Relaxed structures: CdRh2O4

One point defect at a time was put into CdRh2O4: Rh vacancy; Rh-on-Cd antisite. The perfect cell has 28 atoms. Its lattice was held, and the atoms relaxed.

CdRh2O4 (Fd-3m), relaxed in r2SCAN (VASP):
{"group": "Fd-3m", "origin": 2, "cell": {"a": 8.815}, "sites": [["Cd", "8b", 0.125, 0.125, 0.625], ["O", "32e", 0.0181, 0.0181, 0.2319], ["Rh", "16c", 0, 0, 0]]}

CdRh2O4 (Fd-3m), relaxed in vdW-DF-cx (SIESTA):
{"group": "Fd-3m", "origin": 2, "cell": {"a": 8.811}, "sites": [["Cd", "8b", 0.125, 0.125, 0.625], ["O", "32e", 0.0186, 0.0186, 0.2314], ["Rh", "16c", 0, 0, 0]]}

A neutral Rh vacancy in CdRh2O4 (Fd-3m), 28-atom cell, spin-polarized, relaxed in r2SCAN (VASP):
{"group": "P2/m", "cell": {"a": 6.233, "b": 6.233, "c": 8.815, "beta": 90.0}, "sites": [["Cd", "2m", 0.2597, 0, 0.8759], ["Cd", "2n", 0.2539, 0.5, 0.6186], ["O", "2m", 0.0258, 0, 0.2669], ["O", "2m", 0.4351, 0, 0.2374], ["O", "2n", 0.0324, 0.5, 0.2325], ["O", "2n", 0.4597, 0.5, 0.2333], ["O", "4o", 0.2173, 0.2261, 0.4707], ["O", "4o", 0.2491, 0.288, 0.0166], ["Rh", "1b", 0, 0.5, 0], ["Rh", "1c", 0, 0, 0.5], ["Rh", "1e", 0.5, 0.5, 0], ["Rh", "4o", 0.2448, 0.2471, 0.2499]]}

A neutral Rh vacancy in CdRh2O4 (Fd-3m), 28-atom cell, spin-polarized, relaxed in PBEsol (VASP):
27
Lattice="-4.3843 0 4.3841 -4.3843 0 -4.3841 0 -8.7682 0" pbc="T T T"
Cd -4.34 -4.372 -4.34
O -3.571 -1.206 -3.571
O -3.005 -5.37 -3.005
Cd -6.56 -6.636 -2.176
Cd -2.237 -2.204 -2.237
O -5.662 -1.25 -1.278
O -1.215 -5.632 -1.215
Rh -1.096 -7.672 -1.096
O -3.039 -7.406 -1.055
Rh -3.255 -5.477 -1.084
Rh -5.48 -3.288 -1.096
O -0.977 -0.944 -0.977
O -5.299 -5.326 -0.915
O -3.457 -3.439 -0.918
Cd -4.401 -8.709 -0.016
O -1.135 -7.938 0.847
O -5.303 -3.439 0.927
O -3.432 -5.32 0.952
Rh -5.468 -5.477 1.13
Rh -3.288 -3.288 1.096
Rh -1.108 -1.099 1.062
O -3.144 -1.257 1.24
O -5.441 -7.406 1.345
O -1.274 -3.137 1.265
O -3.119 -3.137 3.11
O -3.538 -7.938 3.247
Rh -3.322 -1.099 3.276

A neutral Rh vacancy in CdRh2O4 (Fd-3m), 28-atom cell, spin-polarized, relaxed in vdW-DF-cx (SIESTA):
{"group": "P2/m", "cell": {"a": 6.23, "b": 6.23, "c": 8.811, "beta": 90.0}, "sites": [["Cd", "2m", 0.2585, 0, 0.8774], ["Cd", "2n", 0.2507, 0.5, 0.6189], ["O", "2m", 0.0282, 0, 0.2671], ["O", "2m", 0.4392, 0, 0.2401], ["O", "2n", 0.0345, 0.5, 0.2318], ["O", "2n", 0.4609, 0.5, 0.2328], ["O", "4o", 0.22, 0.2246, 0.4712], ["O", "4o", 0.2491, 0.289, 0.018], ["Rh", "1b", 0, 0.5, 0], ["Rh", "1c", 0, 0, 0.5], ["Rh", "1e", 0.5, 0.5, 0], ["Rh", "4o", 0.2467, 0.2473, 0.2506]]}

A neutral Rh-on-Cd antisite in CdRh2O4 (Fd-3m), 28-atom cell, spin-polarized, relaxed in r2SCAN (VASP):
{"group": "P-4m2", "cell": {"a": 6.233, "c": 8.815}, "sites": [["Cd", "1d", 0, 0, 0.5], ["Cd", "2g", 0, 0.5, 0.7509], ["O", "4j", 0, 0.2126, 0.8921], ["O", "4j", 0, 0.2865, 0.3552], ["O", "4k", 0.2177, 0.5, 0.1397], ["O", "4k", 0.2855, 0.5, 0.6058], ["Rh", "1b", 0.5, 0.5, 0], ["Rh", "4j", 0, 0.2512, 0.1235], ["Rh", "4k", 0.2508, 0.5, 0.3734]]}

A neutral Rh-on-Cd antisite in CdRh2O4 (Fd-3m), 28-atom cell, spin-polarized, relaxed in PBEsol (VASP):
{"group": "P-4m2", "cell": {"a": 6.2, "c": 8.768}, "sites": [["Cd", "1d", 0, 0, 0.5], ["Cd", "2g", 0, 0.5, 0.7515], ["O", "4j", 0, 0.2109, 0.8926], ["O", "4j", 0, 0.2881, 0.3539], ["O", "4k", 0.2179, 0.5, 0.1394], ["O", "4k", 0.2867, 0.5, 0.6049], ["Rh", "1b", 0.5, 0.5, 0], ["Rh", "4j", 0, 0.2519, 0.1232], ["Rh", "4k", 0.251, 0.5, 0.3729]]}

A neutral Rh-on-Cd antisite in CdRh2O4 (Fd-3m), 28-atom cell, spin-polarized, relaxed in vdW-DF-cx (SIESTA):
{"group": "P-4m2", "cell": {"a": 6.23, "c": 8.811}, "sites": [["Cd", "1d", 0, 0, 0.5], ["Cd", "2g", 0, 0.5, 0.7515], ["O", "4j", 0, 0.2115, 0.8924], ["O", "4j", 0, 0.2875, 0.3543], ["O", "4k", 0.2183, 0.5, 0.1393], ["O", "4k", 0.2861, 0.5, 0.6052], ["Rh", "1b", 0.5, 0.5, 0], ["Rh", "4j", 0, 0.2518, 0.1233], ["Rh", "4k", 0.251, 0.5, 0.373]]}
